Relaxed structures: Cd2HgTe3

One point defect at a time was put into Cd2HgTe3: Cd vacancy (site 2 of 3); Te vacancy (site 2 of 3); Te-on-Hg antisite. The perfect cell has 24 atoms. Its lattice was held, and the atoms relaxed.

A neutral Cd vacancy (site 2 of 3) in Cd2HgTe3 (P-4m2), 24-atom cell, spin-polarized, relaxed in r2SCAN:
{"group": "I-42m", "cell": {"a": 6.569, "c": 39.301}, "sites": [["Cd", "2a", 0, 0, 0], ["Cd", "4d", 0, 0.5, 0.25], ["Cd", "4e", 0, 0, 0.165], ["Cd", "4e", 0, 0, 0.3362], ["Hg", "8h", 0, 0.5, 0.0774], ["Te", "8i", 0.2328, 0.2328, 0.5362], ["Te", "8i", 0.2481, 0.2481, 0.8782], ["Te", "8i", 0.2488, 0.2488, 0.7073]]}

A neutral Cd vacancy (site 2 of 3) in Cd2HgTe3 (P-4m2), 24-atom cell, spin-polarized, relaxed in PBEsol:
{"group": "I-42m", "cell": {"a": 6.502, "c": 38.914}, "sites": [["Cd", "2b", 0, 0, 0.5], ["Cd", "4d", 0, 0.5, 0.25], ["Cd", "4e", 0, 0, 0.1631], ["Cd", "4e", 0, 0, 0.3353], ["Hg", "8h", 0, 0.5, 0.0766], ["Te", "8i", 0.2277, 0.2277, 0.0348], ["Te", "8i", 0.2475, 0.2475, 0.379], ["Te", "8i", 0.2485, 0.2485, 0.207]]}

A neutral Te vacancy (site 2 of 3) in Cd2HgTe3 (P-4m2), 24-atom cell, relaxed in r2SCAN:
23
Lattice="4.6453 4.6453 0 -4.6453 4.6453 0 4.6453 0 19.6504" pbc="T T T"
Cd -4.583 4.632 0.104
Cd 0.062 4.664 0.104
Te 2.385 4.355 1.778
Te -2.26 4.94 1.778
Hg 2.641 6.97 2.334
Te 0.127 2.325 4.613
Hg 3.502 2.325 4.99
Cd -0.32 4.347 6.442
Cd 4.325 4.949 6.442
Te -2.61 4.616 8.066
Te 2.035 4.68 8.066
Cd 2.182 2.325 9.712
Cd 2.146 6.97 9.801
Te 4.468 2.325 11.407
Te 4.513 6.97 11.377
Cd -0.092 4.635 13.084
Cd 4.553 4.661 13.084
Te 6.885 4.614 14.719
Te 2.24 4.682 14.719
Hg 2.322 2.325 16.343
Hg 2.302 6.97 16.503
Te 4.597 2.325 18.075
Te 4.685 6.97 18.054

A neutral Te vacancy (site 2 of 3) in Cd2HgTe3 (P-4m2), 24-atom cell, relaxed in PBEsol:
23
Lattice="4.5973 4.5973 0 -4.5973 4.5973 0 4.5973 0 19.457" pbc="T T T"
Cd -4.534 4.583 0.147
Cd 0.063 4.616 0.147
Te 2.363 4.293 1.816
Te -2.234 4.907 1.816
Hg 2.683 6.898 2.395
Te 0.177 2.301 4.551
Hg 3.336 2.301 4.893
Cd -0.324 4.381 6.311
Cd 4.273 4.818 6.311
Te -2.593 4.566 7.946
Te 2.005 4.634 7.946
Cd 2.149 2.301 9.58
Cd 2.138 6.898 9.671
Te 4.423 2.301 11.267
Te 4.469 6.898 11.256
Cd -0.087 4.595 12.946
Cd 4.51 4.605 12.946
Te 2.222 4.625 14.582
Te 6.819 4.575 14.582
Hg 2.298 2.301 16.223
Hg 2.279 6.898 16.331
Te 4.561 2.301 17.932
Te 4.63 6.898 17.912

A neutral Te-on-Hg antisite in Cd2HgTe3 (P-4m2), 24-atom cell, relaxed in r2SCAN:
24
Lattice="4.6453 4.6453 0 -4.6453 4.6453 0 4.6453 0 19.6504" pbc="T T T"
Cd -4.58 4.663 0.064
Cd -0.083 4.663 0.064
Te 2.314 4.593 1.622
Te -2.331 4.773 1.758
Hg 2.314 6.961 3.139
Hg 2.314 2.433 3.47
Te -0.077 2.303 4.935
Te 0.059 6.948 4.935
Cd -0.015 4.62 6.542
Cd 4.642 4.62 6.542
Te -2.331 4.581 8.167
Te 2.314 4.582 8.163
Cd 2.314 2.255 9.765
Cd 2.314 6.908 9.785
Te 4.625 2.164 11.397
Te 4.648 6.809 11.397
Cd 0.162 4.458 13.005
Cd 4.465 4.458 13.005
Te 6.959 4.494 14.556
Te 2.314 4.858 14.727
Hg 2.314 2.334 15.701
Te 6.959 3.038 17.137
Te 4.259 2.34 18.113
Te 5.014 6.985 18.113

A neutral Te-on-Hg antisite in Cd2HgTe3 (P-4m2), 24-atom cell, relaxed in PBEsol:
24
Lattice="4.5973 4.5973 0 -4.5973 4.5973 0 4.5973 0 19.457" pbc="T T T"
Cd -4.537 4.616 0.035
Cd -0.078 4.616 0.035
Te 2.29 4.553 1.583
Te -2.307 4.702 1.718
Hg 2.29 6.88 3.141
Hg 2.29 2.39 3.378
Te -0.06 2.277 4.882
Te 0.043 6.875 4.882
Cd -0.015 4.572 6.479
Cd 4.595 4.572 6.479
Te -2.307 4.527 8.095
Te 2.29 4.541 8.089
Cd 2.29 2.233 9.67
Cd 2.29 6.835 9.712
Te 4.57 2.134 11.3
Te 4.607 6.731 11.3
Cd 0.17 4.405 12.898
Cd 4.409 4.405 12.898
Te 6.887 4.444 14.423
Te 2.29 4.858 14.612
Hg 2.29 2.328 15.555
Te 6.887 3.021 16.98
Te 4.165 2.313 17.914
Te 5.012 6.911 17.914
